Relaxed structures from a DFT study of Se on N's site in AlN (P63mc)

They can include metastable forms, forms that only their symmetry keeps from distorting, and reference structures, such as a clean host or a free molecule. Many lattices were held, and may come from another functional.

A supercell with the defect (36 Al, 35 N and 1 Se atoms, charge -1), relaxed in r2SCAN:
72
Lattice="9.3154 0 0 4.6577 8.0673 0 0 0 9.952" pbc="T T T"
Al 4.659 4.463 0.02
Al 6.239 7.145 0.041
Al 12.393 7.145 0.041
N 7.656 4.447 1.792
N 10.969 4.445 1.792
N 9.315 7.31 1.801
N 3.134 1.787 1.9
N 6.177 1.787 1.9
Se 9.313 1.883 1.908
N 4.655 4.459 1.91
N 6.28 7.08 1.936
N 12.348 7.08 1.936
Al 4.658 0.926 2.475
Al 3.104 3.581 2.472
Al 6.211 3.582 2.472
Al 4.658 6.256 2.491
Al 1.812 0.707 2.611
Al 7.504 0.706 2.611
Al 7.968 6.174 2.557
Al 10.663 6.174 2.557
Al 9.315 4.14 2.688
N 4.661 0.9 4.382
N 3.103 3.59 4.382
N 6.218 3.59 4.382
N 4.661 6.275 4.396
N 1.582 0.872 4.463
N 7.739 0.871 4.463
N 9.318 3.563 4.548
N 7.724 6.318 4.484
N 10.913 6.317 4.483
Al 3.122 1.807 4.988
Al 6.195 1.807 4.988
Al 9.315 1.77 4.997
Al 4.658 4.484 4.965
Al 7.758 4.51 4.993
Al 10.874 4.51 4.993
Al 6.188 7.148 5.031
Al 12.445 7.147 5.031
Al 9.316 7.158 4.99
N 3.114 1.794 6.861
N 6.198 1.795 6.861
N 9.313 1.758 6.935
N 4.656 4.484 6.865
N 7.732 4.486 6.876
N 10.895 4.485 6.876
N 6.187 7.147 6.907
N 12.439 7.147 6.907
N 9.314 7.176 6.888
Al 1.593 0.863 7.432
Al 7.723 0.863 7.432
Al 9.315 3.616 7.369
Al 4.658 0.901 7.458
Al 3.118 3.583 7.458
Al 6.198 3.583 7.458
Al 4.658 6.261 7.516
Al 7.76 6.274 7.46
Al 10.871 6.273 7.46
N 9.318 3.618 9.245
N 1.597 0.861 9.312
N 4.66 0.919 9.326
N 7.723 0.861 9.312
N 3.126 3.568 9.332
N 6.196 3.568 9.332
N 7.772 6.271 9.338
N 10.865 6.271 9.338
N 4.661 6.269 9.41
Al 9.316 1.788 9.545
Al 3.11 1.787 9.948
Al 6.206 1.786 9.948
Al 7.754 4.466 9.909
Al 10.877 4.465 9.909
Al 9.316 7.191 9.913

A supercell with the defect (96 Al, 95 N and 1 Se atoms, charge -1), relaxed in r2SCAN:
192
Lattice="12.4205 0 0 6.2102 10.7565 0 0 0 14.928" pbc="T T T"
Al 6.211 1.793 0
Al 4.65 4.473 0.011
Al 7.771 4.473 0.012
Al 9.348 7.146 0.043
Al 15.494 7.147 0.043
Al 6.211 7.159 0.023
Al 7.776 9.845 0.004
Al 17.066 9.845 0.004
Al 10.875 9.856 0.004
Al 13.966 9.856 0.004
N 10.748 4.472 1.808
N 14.094 4.473 1.806
N 12.422 7.333 1.793
N 3.172 1.77 1.902
N 6.21 1.802 1.901
N 9.248 1.77 1.901
Se 12.419 1.916 1.905
N 4.672 4.472 1.908
N 7.748 4.472 1.909
N 9.371 7.129 1.934
N 15.47 7.13 1.935
N 6.21 7.157 1.919
N 7.801 9.793 1.91
N 17.041 9.793 1.909
N 10.86 9.884 1.91
N 13.98 9.884 1.909
Al 4.699 0.899 2.503
Al 7.722 0.899 2.503
Al 3.114 3.58 2.482
Al 6.21 3.593 2.498
Al 9.307 3.58 2.483
Al 4.625 6.266 2.495
Al 7.796 6.265 2.495
Al 6.211 8.945 2.505
Al 9.362 8.894 2.502
Al 15.48 8.895 2.502
Al 12.421 9.005 2.483
Al 1.81 0.737 2.608
Al 10.608 0.736 2.609
Al 11.057 6.224 2.565
Al 13.786 6.224 2.564
Al 12.421 4.187 2.697
N 4.663 0.898 4.406
N 7.758 0.898 4.407
N 3.101 3.585 4.4
N 6.21 3.584 4.401
N 9.32 3.584 4.401
N 4.665 6.275 4.401
N 7.756 6.275 4.401
N 6.211 8.964 4.41
N 9.313 8.969 4.407
N 12.421 8.967 4.393
N 15.529 8.97 4.407
N 1.591 0.864 4.458
N 10.83 0.864 4.459
N 12.42 3.573 4.536
N 10.818 6.317 4.506
N 14.023 6.317 4.503
Al 3.122 1.807 5.018
Al 6.21 1.797 4.992
Al 9.299 1.806 5.018
Al 12.42 1.775 4.992
Al 4.654 4.485 4.979
Al 7.766 4.485 4.979
Al 10.866 4.51 5.019
Al 13.974 4.511 5.018
Al 6.21 7.16 4.981
Al 9.288 7.184 5.014
Al 12.421 7.157 4.995
Al 15.554 7.184 5.014
Al 7.767 9.834 5.025
Al 17.074 9.834 5.025
Al 10.871 9.853 4.987
Al 13.97 9.853 4.987
N 3.109 1.793 6.907
N 6.21 1.793 6.886
N 9.31 1.793 6.908
N 12.42 1.767 6.902
N 4.661 4.483 6.882
N 7.758 4.483 6.882
N 10.854 4.482 6.92
N 13.986 4.483 6.92
N 6.21 7.167 6.884
N 9.289 7.183 6.915
N 12.42 7.181 6.903
N 15.551 7.182 6.914
N 7.76 9.85 6.912
N 10.866 9.86 6.887
N 13.974 9.86 6.887
N 17.08 9.85 6.912
Al 1.553 0.89 7.482
Al 4.664 0.893 7.473
Al 7.757 0.893 7.473
Al 10.868 0.89 7.482
Al 3.114 3.591 7.478
Al 6.21 3.587 7.469
Al 9.306 3.59 7.478
Al 12.42 3.578 7.451
Al 4.666 6.273 7.48
Al 7.755 6.273 7.48
Al 10.86 6.287 7.458
Al 13.981 6.287 7.458
Al 6.21 8.949 7.487
Al 9.317 8.963 7.486
Al 12.421 8.965 7.473
Al 15.524 8.963 7.486
N 1.555 0.889 9.383
N 4.665 0.893 9.364
N 7.756 0.893 9.363
N 10.867 0.889 9.383
N 3.119 3.584 9.367
N 6.211 3.583 9.365
N 9.303 3.584 9.367
N 12.421 3.577 9.366
N 4.665 6.271 9.375
N 7.757 6.271 9.375
N 10.865 6.282 9.358
N 13.977 6.282 9.358
N 6.211 8.951 9.378
N 9.32 8.964 9.374
N 12.421 8.97 9.369
N 15.522 8.964 9.374
Al 3.117 1.792 9.939
Al 9.304 1.792 9.939
Al 10.86 4.487 9.922
Al 13.981 4.487 9.922
Al 12.421 7.171 9.939
Al 6.21 1.792 9.956
Al 12.421 1.789 9.955
Al 4.664 4.482 9.961
Al 7.756 4.482 9.961
Al 6.211 7.162 9.976
Al 9.313 7.168 9.952
Al 15.528 7.168 9.952
Al 7.765 9.844 9.954
Al 17.077 9.844 9.954
Al 10.868 9.86 9.956
Al 13.974 9.86 9.956
N 3.122 1.789 11.823
N 9.298 1.789 11.823
N 10.85 4.487 11.808
N 13.99 4.487 11.808
N 9.31 7.166 11.845
N 12.42 7.173 11.831
N 15.531 7.166 11.844
N 7.765 9.832 11.843
N 17.076 9.832 11.843
N 10.861 9.86 11.845
N 13.98 9.86 11.845
N 6.21 1.793 11.851
N 12.42 1.781 11.878
N 4.665 4.483 11.851
N 7.755 4.483 11.851
N 6.21 7.162 11.872
Al 1.595 0.866 12.382
Al 4.664 0.892 12.442
Al 7.757 0.893 12.442
Al 10.826 0.866 12.382
Al 3.112 3.581 12.418
Al 9.308 3.581 12.418
Al 12.421 3.63 12.359
Al 10.867 6.276 12.423
Al 13.975 6.276 12.423
Al 12.421 8.97 12.42
Al 6.21 3.586 12.451
Al 4.653 6.271 12.46
Al 7.768 6.271 12.46
Al 9.323 8.948 12.451
Al 15.519 8.948 12.451
Al 6.211 8.953 12.454
N 12.421 3.627 14.225
N 1.592 0.864 14.268
N 4.663 0.893 14.334
N 7.759 0.893 14.334
N 10.83 0.864 14.268
N 3.12 3.565 14.299
N 6.211 3.585 14.343
N 9.302 3.566 14.299
N 10.875 6.274 14.301
N 13.968 6.274 14.3
N 9.326 8.947 14.348
N 15.517 8.947 14.348
N 12.421 8.994 14.293
N 4.65 6.272 14.358
N 7.773 6.272 14.358
N 6.211 8.961 14.354
Al 12.421 1.797 14.519
Al 3.112 1.788 14.922
Al 9.309 1.789 14.922
Al 10.855 4.475 14.897
Al 13.986 4.476 14.896
Al 12.421 7.198 14.887

A supercell with the defect (36 Al, 35 N and 1 Se atoms, charge -1), relaxed in HSE06 with r2SCAN's correction to the forces for the k-mesh:
72
Lattice="9.3133 0 0 4.6567 8.0656 0 0 0 9.9491" pbc="T T T"
Al 4.658 4.462 0.022
Al 6.238 7.143 0.041
Al 12.39 7.143 0.041
N 7.654 4.446 1.794
N 10.968 4.445 1.793
N 9.313 7.313 1.8
N 3.133 1.787 1.9
N 6.176 1.787 1.9
Se 9.311 1.885 1.908
N 4.654 4.457 1.911
N 6.277 7.079 1.935
N 12.346 7.079 1.935
Al 4.657 0.928 2.474
Al 3.103 3.58 2.472
Al 6.21 3.581 2.472
Al 4.657 6.255 2.49
Al 1.812 0.705 2.61
Al 7.501 0.705 2.61
Al 7.967 6.175 2.554
Al 10.661 6.175 2.554
Al 9.313 4.145 2.689
N 4.66 0.899 4.38
N 3.103 3.588 4.382
N 6.216 3.588 4.382
N 4.66 6.274 4.394
N 1.582 0.872 4.462
N 7.737 0.871 4.462
N 9.315 3.563 4.547
N 7.72 6.315 4.481
N 10.913 6.314 4.481
Al 3.122 1.805 4.987
Al 6.193 1.806 4.987
Al 9.313 1.77 4.992
Al 4.657 4.483 4.964
Al 7.755 4.509 4.993
Al 10.873 4.509 4.993
Al 6.186 7.146 5.029
Al 12.443 7.145 5.029
Al 9.314 7.153 4.984
N 3.113 1.794 6.86
N 6.196 1.794 6.86
N 9.311 1.758 6.93
N 4.654 4.482 6.864
N 7.73 4.484 6.875
N 10.892 4.484 6.875
N 6.186 7.145 6.906
N 12.436 7.145 6.906
N 9.311 7.173 6.884
Al 1.593 0.862 7.428
Al 7.721 0.862 7.428
Al 9.313 3.615 7.365
Al 4.657 0.9 7.455
Al 3.117 3.582 7.456
Al 6.196 3.582 7.456
Al 4.657 6.259 7.514
Al 7.759 6.272 7.458
Al 10.868 6.272 7.458
N 9.316 3.616 9.242
N 1.596 0.861 9.308
N 4.659 0.919 9.323
N 7.723 0.861 9.308
N 3.125 3.568 9.33
N 6.195 3.567 9.33
N 7.771 6.27 9.336
N 10.862 6.27 9.336
N 4.66 6.267 9.408
Al 9.314 1.788 9.541
Al 3.109 1.787 9.945
Al 6.205 1.786 9.945
Al 7.753 4.464 9.908
Al 10.874 4.464 9.908
Al 9.315 7.19 9.911

A supercell with the defect (36 Al, 35 N and 1 Se atoms, charge -1), relaxed in PBEsol with r2SCAN's correction to the forces for the k-mesh:
72
Lattice="9.3391 0 0 4.6695 8.0879 0 0 0 9.9644" pbc="T T T"
Al 4.671 4.472 0.022
Al 6.255 7.163 0.039
Al 12.425 7.163 0.039
N 7.68 4.462 1.797
N 10.99 4.459 1.798
N 9.338 7.319 1.81
N 3.14 1.791 1.905
N 6.193 1.792 1.905
Se 9.336 1.894 1.907
N 4.666 4.469 1.916
N 6.294 7.094 1.938
N 12.379 7.094 1.938
Al 4.669 0.926 2.479
Al 3.11 3.589 2.475
Al 6.228 3.591 2.475
Al 4.67 6.272 2.492
Al 1.816 0.706 2.615
Al 7.522 0.706 2.615
Al 7.972 6.197 2.557
Al 10.706 6.196 2.556
Al 9.338 4.151 2.7
N 4.674 0.903 4.388
N 3.111 3.6 4.388
N 6.234 3.601 4.387
N 4.674 6.292 4.399
N 1.585 0.875 4.471
N 7.76 0.874 4.471
N 7.743 6.338 4.487
N 10.942 6.334 4.486
N 9.342 3.572 4.561
Al 3.13 1.812 4.993
Al 6.212 1.813 4.992
Al 9.34 1.772 5.003
Al 4.67 4.496 4.969
Al 7.776 4.525 4.996
Al 10.904 4.523 4.997
Al 6.201 7.167 5.04
Al 9.341 7.177 4.991
Al 12.479 7.165 5.039
N 3.122 1.799 6.87
N 6.213 1.799 6.87
N 9.337 1.761 6.949
N 4.667 4.496 6.873
N 7.749 4.499 6.884
N 10.924 4.498 6.884
N 6.202 7.163 6.919
N 9.337 7.194 6.895
N 12.472 7.164 6.919
Al 1.599 0.864 7.44
Al 7.74 0.864 7.44
Al 9.339 3.627 7.368
Al 4.67 0.904 7.466
Al 3.127 3.592 7.466
Al 6.212 3.591 7.465
Al 4.67 6.276 7.528
Al 7.781 6.29 7.468
Al 10.898 6.29 7.468
N 1.603 0.861 9.325
N 4.672 0.92 9.34
N 7.741 0.861 9.326
N 3.134 3.578 9.345
N 6.211 3.576 9.345
N 9.342 3.629 9.252
N 4.673 6.284 9.427
N 7.793 6.287 9.351
N 10.892 6.286 9.352
Al 9.339 1.792 9.543
Al 7.775 4.475 9.918
Al 10.903 4.475 9.919
Al 9.34 7.208 9.925
Al 3.117 1.791 9.961
Al 6.222 1.79 9.961
